Relaxed structures: CaHfIr

In CaHfIr, every Hf atom was replaced by Ti, Zr or Ta. Each began in the structure of CaHfIr, and the atoms and the lattice relaxed within its symmetry.

CaHfIr (P4/nmm), relaxed in SOGGA11 (VASP):
{"group": "P4/nmm", "origin": 2, "cell": {"a": 4.561, "c": 7.424}, "sites": [["Ca", "2c", 0.25, 0.25, 0.6324], ["Hf", "2a", 0.25, 0.75, 0], ["Ir", "2c", 0.25, 0.25, 0.1868]]}

CaHfIr (P4/nmm), relaxed in LDA (GPAW):
{"group": "P4/nmm", "origin": 2, "cell": {"a": 4.453, "c": 6.964}, "sites": [["Ca", "2c", 0.25, 0.25, 0.6329], ["Hf", "2a", 0.25, 0.75, 0], ["Ir", "2c", 0.25, 0.25, 0.1955]]}

CaTiIr (P4/nmm), relaxed in PBEsol (our DFT code):
{"group": "P4/nmm", "origin": 2, "cell": {"a": 4.268, "c": 7.086}, "sites": [["Ca", "2c", 0.25, 0.25, 0.645], ["Ir", "2c", 0.25, 0.25, 0.1856], ["Ti", "2a", 0.25, 0.75, 0]]}

CaTiIr (P4/nmm), relaxed in SOGGA11 (VASP):
{"group": "P4/nmm", "origin": 2, "cell": {"a": 4.331, "c": 7.488}, "sites": [["Ca", "2c", 0.25, 0.25, 0.6483], ["Ir", "2c", 0.25, 0.25, 0.1794], ["Ti", "2a", 0.25, 0.75, 0]]}

CaTiIr (P4/nmm), relaxed in LDA (GPAW):
{"group": "P4/nmm", "origin": 2, "cell": {"a": 4.247, "c": 6.896}, "sites": [["Ca", "2c", 0.25, 0.25, 0.6433], ["Ir", "2c", 0.25, 0.25, 0.1869], ["Ti", "2a", 0.25, 0.75, 0]]}

CaZrIr (P4/nmm), unstable to distortion according to a learned potential, relaxed in PBEsol (our DFT code):
{"group": "P4/nmm", "origin": 2, "cell": {"a": 4.557, "c": 6.949}, "sites": [["Ca", "2c", 0.25, 0.25, 0.6314], ["Ir", "2c", 0.25, 0.25, 0.1932], ["Zr", "2a", 0.25, 0.75, 0]]}

CaZrIr (P4/nmm), unstable to distortion according to a learned potential, relaxed in SOGGA11 (VASP):
{"group": "P4/nmm", "origin": 2, "cell": {"a": 4.619, "c": 7.22}, "sites": [["Ca", "2c", 0.25, 0.25, 0.63], ["Ir", "2c", 0.25, 0.25, 0.1848], ["Zr", "2a", 0.25, 0.75, 0]]}

CaZrIr (P4/nmm), unstable to distortion according to a learned potential, relaxed in LDA (GPAW):
{"group": "P4/nmm", "origin": 2, "cell": {"a": 4.522, "c": 6.808}, "sites": [["Ca", "2c", 0.25, 0.25, 0.6306], ["Ir", "2c", 0.25, 0.25, 0.1936], ["Zr", "2a", 0.25, 0.75, 0]]}

CaTaIr (P4/nmm), relaxed in SOGGA11 (VASP):
{"group": "P4/nmm", "origin": 2, "cell": {"a": 4.524, "c": 7.212}, "sites": [["Ca", "2c", 0.25, 0.25, 0.6365], ["Ir", "2c", 0.25, 0.25, 0.1719], ["Ta", "2a", 0.25, 0.75, 0]]}

CaTaIr (P4/nmm), relaxed in LDA (GPAW):
{"group": "P4/nmm", "origin": 2, "cell": {"a": 4.429, "c": 6.809}, "sites": [["Ca", "2c", 0.25, 0.25, 0.637], ["Ir", "2c", 0.25, 0.25, 0.1789], ["Ta", "2a", 0.25, 0.75, 0]]}

CaTaIr (P4/nmm), held on the lattice of CaHfIr, relaxed in r2SCAN (our DFT code):
{"group": "P4/nmm", "origin": 2, "cell": {"a": 4.506, "c": 7.214}, "sites": [["Ca", "2c", 0.25, 0.25, 0.642], ["Ir", "2c", 0.25, 0.25, 0.172], ["Ta", "2a", 0.25, 0.75, 0]]}

CaTaIr (P4/nmm), held on the lattice of CaHfIr, relaxed in PBEsol (our DFT code):
{"group": "P4/nmm", "origin": 2, "cell": {"a": 4.482, "c": 7.113}, "sites": [["Ca", "2c", 0.25, 0.25, 0.642], ["Ir", "2c", 0.25, 0.25, 0.1739], ["Ta", "2a", 0.25, 0.75, 0]]}

CaTaIr (P4/nmm), held on the lattice of CaHfIr, relaxed in SOGGA11 (VASP):
{"group": "P4/nmm", "origin": 2, "cell": {"a": 4.561, "c": 7.426}, "sites": [["Ca", "2c", 0.25, 0.25, 0.6437], ["Ir", "2c", 0.25, 0.25, 0.1662], ["Ta", "2a", 0.25, 0.75, 0]]}

CaTaIr (P4/nmm), held on the lattice of CaHfIr, relaxed in LDA (GPAW):
{"group": "P4/nmm", "origin": 2, "cell": {"a": 4.453, "c": 6.964}, "sites": [["Ca", "2c", 0.25, 0.25, 0.6402], ["Ir", "2c", 0.25, 0.25, 0.1751], ["Ta", "2a", 0.25, 0.75, 0]]}
